Computed properties of ZrCoP (F-43m)

This crystal was built from ZrCoBi (F-43m) by replacing Bi by P.

Quantum ESPRESSO relaxed the cell in PBE, with GBRV 1.5 ultrasoft PBE pseudopotentials, cutoffs of 45 Ry for the orbitals and 360 Ry for the density, and Gaussian smearing of 0.02 eV. That geometry also served for the hybrid HSE03 (our DFT code). A copy was also relaxed with the machine-learned potential PET-OMat-S.

Computing times, on virtual CPUs of a shared Intel Xeon (Granite Rapids) server
Method | k-points | One run
PBE (Quantum ESPRESSO) | 8×8×8 | 48 s on 1 CPU
r2SCAN (GPAW) | 8×8×8 | not given
HSE03 (our DFT code) | 4×4×4 | not given
PET-OMat-S | n/a | under 1 s on 1 CPU
One run is the wall time to compute the 3-atom cell from scratch, at fixed geometry with those k-points, plus any analysis of its bands, orbitals and charges, which differs between methods.

The properties listed below are for a state with no moment on Co. The formation energy's elemental references include orthorhombic P. In PBE, the conduction edge lies off the points of symmetry and was only roughly located, which at times puts the electron mass 10% or more off.

Band gap (eV): PBE gives 1.30, HSE03 gives 1.77
Formation energy (eV/atom): PBE gives −0.968, PET-OMat-S gives −0.999
Volume per atom (Å³): PBE gives 15.42, PET-OMat-S gives 15.36
Bulk modulus (GPa): PBE gives 167, PET-OMat-S gives 170
Harmonic-mean electron mass (m_e): PBE gives 1.314

In PBE the gap is indirect; the valence edge is mainly Co d; the conduction edge is mainly Co d. With 10×10×10 k-points in place of 8×8×8, PBE gives a harmonic-mean electron mass of 1.592 m_e. Local-orbital LDA in the program SIESTA disagrees on the harmonic-mean electron mass, giving 2.541 m_e. LDA in the program GPAW disagrees on the harmonic-mean electron mass, giving 2.523 m_e.

At 0 K, PBE finds no imaginary vibration at the zone centre.

data_ZrCoP
_symmetry_space_group_name_H-M 'F-43m'
_symmetry_Int_Tables_number 216
_cell_length_a 5.698
_cell_length_b 5.698
_cell_length_c 5.698
_cell_angle_alpha 90
_cell_angle_beta 90
_cell_angle_gamma 90
loop_
_atom_site_label
_atom_site_fract_x
_atom_site_fract_y
_atom_site_fract_z
Co1 0.25 0.25 0.25
Zr1 0 0 0
P1 0 0 0.5